Relaxed structures: BAlAs2

One point defect at a time was put into BAlAs2: As vacancy; Al-on-B antisite. The perfect cell has 32 atoms. Its lattice was held, and the atoms relaxed.

A neutral As vacancy in BAlAs2 (P-4m2), 32-atom cell, spin-polarized, relaxed in PBE (GPAW):
{"group": "Fmm2", "cell": {"a": 14.735, "b": 14.735, "c": 10.926}, "sites": [["Al", "8c", 0, 0.0915, 0.1164], ["Al", "8c", 0, 0.1295, 0.625], ["Al", "16e", 0.2473, 0.126, 0.127], ["As", "4a", 0, 0, 0.4831], ["As", "8b", 0.25, 0.25, 0.4808], ["As", "8c", 0, 0.2357, 0.9871], ["As", "8d", 0.244, 0, 0.4827], ["As", "16e", 0.1205, 0.1248, 0.27], ["As", "16e", 0.1253, 0.1236, 0.7718], ["B", "8d", 0.1216, 0, 0.3757], ["B", "8d", 0.1517, 0, 0.8579], ["B", "16e", 0.1238, 0.2486, 0.8774]]}

A neutral Al-on-B antisite in BAlAs2 (P-4m2), 32-atom cell, relaxed in PBE (GPAW):
{"group": "I-42m", "cell": {"a": 10.419, "c": 10.926}, "sites": [["Al", "2b", 0, 0, 0.5], ["Al", "16j", 0.0007, 0.2545, 0.7514], ["As", "8i", 0.1204, 0.1204, 0.8928], ["As", "8i", 0.1427, 0.1427, 0.3833], ["As", "16j", 0.1238, 0.3751, 0.1034], ["B", "2a", 0, 0, 0], ["B", "4c", 0, 0.5, 0], ["B", "8i", 0.2419, 0.2419, 0.9981]]}
